Relaxed structures: TiAl

Films of TiAl with (010) faces were cut to different thicknesses. Each has the bulk's composition, and bare surfaces. The in-plane lattice was held at the bulk's, and all atoms relaxed.

TiAl (Pmma), relaxed in r2SCAN+D3(BJ)-ATM:
{"group": "Pmma", "cell": {"a": 5.803, "b": 3.878, "c": 5.699}, "sites": [["Al", "2a", 0, 0, 0], ["Al", "2f", 0.25, 0.5, 0.7421], ["Ti", "2c", 0, 0, 0.5], ["Ti", "2f", 0.25, 0.5, 0.2516]]}

The (010) surface of TiAl (Pmma), 5.8 Å film, relaxed in r2SCAN:
12
Lattice="5.7215 0 0 0 5.835 0 0 0 16.8689" pbc="T T F"
Al 4.337 1.459 6.532
Al 1.384 4.376 6.532
Ti 1.463 1.459 6.605
Ti 4.258 4.376 6.605
Al 0 0 8.434
Ti 2.861 0 8.434
Al 0 2.917 8.434
Ti 2.861 2.917 8.434
Ti 1.463 1.459 10.264
Al 4.337 1.459 10.337
Al 1.384 4.376 10.337
Ti 4.258 4.376 10.264

The (010) surface of TiAl (Pmma), 5.8 Å film, relaxed in PBEsol:
12
Lattice="5.7056 0 0 0 5.7953 0 0 0 16.8689" pbc="T T F"
Al 4.322 1.449 6.53
Al 1.383 4.346 6.53
Ti 1.469 1.449 6.638
Ti 4.237 4.346 6.638
Al 0 0 8.434
Ti 2.853 0 8.434
Al 0 2.898 8.434
Ti 2.853 2.898 8.434
Ti 1.469 1.449 10.231
Ti 4.237 4.346 10.231
Al 4.322 1.449 10.339
Al 1.383 4.346 10.339

The (010) surface of TiAl (Pmma), 5.8 Å film, relaxed in r2SCAN+D3(BJ)-ATM:
12
Lattice="5.6999 0 0 0 5.8032 0 0 0 16.8689" pbc="T T F"
Al 4.32 1.451 6.525
Al 1.38 4.352 6.525
Ti 1.456 1.451 6.599
Ti 4.244 4.352 6.599
Al 0 0 8.434
Ti 2.85 0 8.434
Al 0 2.902 8.434
Ti 2.85 2.902 8.434
Ti 1.456 1.451 10.27
Al 4.32 1.451 10.343
Al 1.38 4.352 10.343
Ti 4.244 4.352 10.27

The (010) surface of TiAl (Pmma), 9.7 Å film, relaxed in r2SCAN:
20
Lattice="5.7215 0 0 0 5.835 0 0 0 20.7377" pbc="T T F"
Al 4.33 1.459 6.517
Al 1.391 4.376 6.517
Ti 1.481 1.459 6.556
Ti 4.241 4.376 6.556
Al 0 0 8.392
Ti 2.861 0 8.418
Al 0 2.917 8.392
Ti 2.861 2.917 8.418
Ti 1.408 1.459 10.369
Al 4.241 1.459 10.369
Al 1.481 4.376 10.369
Ti 4.314 4.376 10.369
Al 0 0 12.346
Ti 2.861 0 12.32
Al 0 2.917 12.346
Ti 2.861 2.917 12.32
Ti 1.481 1.459 14.182
Al 4.33 1.459 14.221
Al 1.391 4.376 14.221
Ti 4.241 4.376 14.182

The (010) surface of TiAl (Pmma), 9.7 Å film, relaxed in PBEsol:
20
Lattice="5.7056 0 0 0 5.7953 0 0 0 20.7377" pbc="T T F"
Al 4.32 1.449 6.531
Al 1.385 4.346 6.531
Ti 1.486 1.449 6.599
Ti 4.219 4.346 6.599
Al 0 0 8.411
Ti 2.853 0 8.433
Al 0 2.898 8.411
Ti 2.853 2.898 8.433
Ti 1.416 1.449 10.369
Al 4.234 1.449 10.369
Al 1.472 4.346 10.369
Ti 4.289 4.346 10.369
Al 0 0 12.327
Ti 2.853 0 12.305
Al 0 2.898 12.327
Ti 2.853 2.898 12.305
Ti 1.486 1.449 14.139
Ti 4.219 4.346 14.139
Al 4.32 1.449 14.207
Al 1.385 4.346 14.207

The (010) surface of TiAl (Pmma), 9.7 Å film, relaxed in r2SCAN+D3(BJ)-ATM:
20
Lattice="5.6999 0 0 0 5.8032 0 0 0 20.7377" pbc="T T F"
Al 4.315 1.451 6.52
Al 1.385 4.352 6.52
Ti 1.474 1.451 6.56
Ti 4.226 4.352 6.56
Al 0 0 8.399
Ti 2.85 0 8.423
Al 0 2.902 8.399
Ti 2.85 2.902 8.423
Ti 1.403 1.451 10.369
Al 4.228 1.451 10.369
Al 1.472 4.352 10.369
Ti 4.297 4.352 10.369
Al 0 0 12.339
Ti 2.85 0 12.314
Al 0 2.902 12.339
Ti 2.85 2.902 12.314
Ti 1.474 1.451 14.178
Al 4.315 1.451 14.218
Al 1.385 4.352 14.218
Ti 4.226 4.352 14.178

The (010) surface of TiAl (Pmma), 13.5 Å film, relaxed in r2SCAN:
28
Lattice="5.7215 0 0 0 5.835 0 0 0 24.6066" pbc="T T F"
Ti 1.483 1.459 6.545
Al 4.331 1.459 6.501
Al 1.391 4.376 6.501
Ti 4.239 4.376 6.545
Al 0 0 8.373
Ti 2.861 0 8.4
Al 0 2.917 8.373
Ti 2.861 2.917 8.4
Ti 1.424 1.459 10.34
Ti 4.297 4.376 10.34
Al 4.241 1.459 10.36
Al 1.481 4.376 10.36
Al 0 0 12.303
Ti 2.861 0 12.303
Al 0 2.917 12.303
Ti 2.861 2.917 12.303
Al 4.241 1.459 14.246
Al 1.481 4.376 14.246
Ti 1.424 1.459 14.266
Ti 4.297 4.376 14.266
Al 0 0 16.233
Ti 2.861 0 16.207
Al 0 2.917 16.233
Ti 2.861 2.917 16.207
Ti 1.483 1.459 18.062
Al 4.331 1.459 18.105
Al 1.391 4.376 18.105
Ti 4.239 4.376 18.062

The (010) surface of TiAl (Pmma), 13.5 Å film, relaxed in PBEsol:
28
Lattice="5.7056 0 0 0 5.7953 0 0 0 24.6066" pbc="T T F"
Al 4.32 1.449 6.529
Al 1.386 4.346 6.529
Ti 1.487 1.449 6.604
Ti 4.218 4.346 6.604
Al 0 0 8.409
Ti 2.853 0 8.432
Al 0 2.898 8.409
Ti 2.853 2.898 8.432
Ti 1.436 1.449 10.352
Al 4.237 1.449 10.376
Al 1.469 4.346 10.376
Ti 4.27 4.346 10.352
Al 0 0 12.303
Ti 2.853 0 12.303
Al 0 2.898 12.303
Ti 2.853 2.898 12.303
Al 4.237 1.449 14.23
Al 1.469 4.346 14.23
Ti 1.436 1.449 14.255
Ti 4.27 4.346 14.255
Al 0 0 16.198
Ti 2.853 0 16.174
Al 0 2.898 16.198
Ti 2.853 2.898 16.174
Ti 1.487 1.449 18.003
Ti 4.218 4.346 18.003
Al 4.32 1.449 18.077
Al 1.386 4.346 18.077

The (010) surface of TiAl (Pmma), 13.5 Å film, relaxed in r2SCAN+D3(BJ)-ATM:
28
Lattice="5.6999 0 0 0 5.8032 0 0 0 24.6066" pbc="T T F"
Al 4.316 1.451 6.512
Al 1.384 4.352 6.512
Ti 1.477 1.451 6.557
Ti 4.223 4.352 6.557
Al 0 0 8.388
Ti 2.85 0 8.414
Al 0 2.902 8.388
Ti 2.85 2.902 8.414
Ti 1.418 1.451 10.349
Ti 4.282 4.352 10.349
Al 4.229 1.451 10.368
Al 1.471 4.352 10.368
Al 0 0 12.303
Ti 2.85 0 12.303
Al 0 2.902 12.303
Ti 2.85 2.902 12.303
Al 4.229 1.451 14.239
Al 1.471 4.352 14.239
Ti 1.418 1.451 14.258
Ti 4.282 4.352 14.258
Al 0 0 16.219
Ti 2.85 0 16.193
Al 0 2.902 16.219
Ti 2.85 2.902 16.193
Ti 1.477 1.451 18.05
Ti 4.223 4.352 18.05
Al 4.316 1.451 18.094
Al 1.384 4.352 18.094

The (010) surface of TiAl (Pmma), 17.4 Å film, relaxed in r2SCAN:
36
Lattice="5.7215 0 0 0 5.835 0 0 0 28.4754" pbc="T T F"
Ti 1.483 1.459 6.531
Al 4.331 1.459 6.488
Al 1.391 4.376 6.488
Ti 4.239 4.376 6.531
Al 0 0 8.359
Ti 2.861 0 8.385
Al 0 2.917 8.359
Ti 2.861 2.917 8.385
Ti 1.425 1.459 10.324
Al 4.241 1.459 10.345
Al 1.481 4.376 10.345
Ti 4.297 4.376 10.324
Al 0 0 12.281
Ti 2.861 0 12.286
Al 0 2.917 12.281
Ti 2.861 2.917 12.286
Ti 1.437 1.459 14.238
Al 4.24 1.459 14.238
Al 1.482 4.376 14.238
Ti 4.285 4.376 14.238
Al 0 0 16.194
Ti 2.861 0 16.189
Al 0 2.917 16.194
Ti 2.861 2.917 16.189
Al 4.241 1.459 18.131
Al 1.481 4.376 18.131
Ti 1.425 1.459 18.152
Ti 4.297 4.376 18.152
Al 0 0 20.117
Ti 2.861 0 20.091
Al 0 2.917 20.117
Ti 2.861 2.917 20.091
Ti 1.483 1.459 21.944
Ti 4.239 4.376 21.944
Al 4.331 1.459 21.988
Al 1.391 4.376 21.988

The (010) surface of TiAl (Pmma), 17.4 Å film, relaxed in PBEsol:
36
Lattice="5.7056 0 0 0 5.7953 0 0 0 28.4754" pbc="T T F"
Al 4.319 1.449 6.532
Al 1.387 4.346 6.532
Ti 1.488 1.449 6.607
Ti 4.218 4.346 6.607
Al 0 0 8.411
Ti 2.853 0 8.435
Al 0 2.898 8.411
Ti 2.853 2.898 8.435
Ti 1.434 1.449 10.353
Al 4.237 1.449 10.377
Al 1.469 4.346 10.377
Ti 4.272 4.346 10.353
Al 0 0 12.298
Ti 2.853 0 12.304
Al 0 2.898 12.298
Ti 2.853 2.898 12.304
Ti 1.45 1.449 14.238
Al 4.237 1.449 14.238
Al 1.469 4.346 14.238
Ti 4.256 4.346 14.238
Al 0 0 16.177
Ti 2.853 0 16.172
Al 0 2.898 16.177
Ti 2.853 2.898 16.172
Ti 1.434 1.449 18.123
Al 4.237 1.449 18.098
Al 1.469 4.346 18.098
Ti 4.272 4.346 18.123
Ti 2.853 0 20.04
Ti 2.853 2.898 20.04
Al 0 0 20.065
Al 0 2.898 20.065
Ti 1.488 1.449 21.869
Al 4.319 1.449 21.943
Al 1.387 4.346 21.943
Ti 4.218 4.346 21.869

The (010) surface of TiAl (Pmma), 17.4 Å film, relaxed in r2SCAN+D3(BJ)-ATM:
36
Lattice="5.6999 0 0 0 5.8032 0 0 0 28.4754" pbc="T T F"
Al 4.316 1.451 6.507
Al 1.384 4.352 6.507
Ti 1.477 1.451 6.551
Ti 4.223 4.352 6.551
Al 0 0 8.381
Ti 2.85 0 8.407
Al 0 2.902 8.381
Ti 2.85 2.902 8.407
Ti 1.419 1.451 10.34
Ti 4.281 4.352 10.34
Al 4.229 1.451 10.36
Al 1.471 4.352 10.36
Al 0 0 12.29
Ti 2.85 0 12.294
Al 0 2.902 12.29
Ti 2.85 2.902 12.294
Ti 1.43 1.451 14.238
Al 4.227 1.451 14.238
Al 1.473 4.352 14.238
Ti 4.27 4.352 14.238
Al 0 0 16.186
Ti 2.85 0 16.181
Al 0 2.902 16.186
Ti 2.85 2.902 16.181
Ti 1.419 1.451 18.135
Al 4.229 1.451 18.115
Al 1.471 4.352 18.115
Ti 4.281 4.352 18.135
Al 0 0 20.094
Ti 2.85 0 20.069
Al 0 2.902 20.094
Ti 2.85 2.902 20.069
Ti 1.477 1.451 21.925
Ti 4.223 4.352 21.925
Al 4.316 1.451 21.969
Al 1.384 4.352 21.969
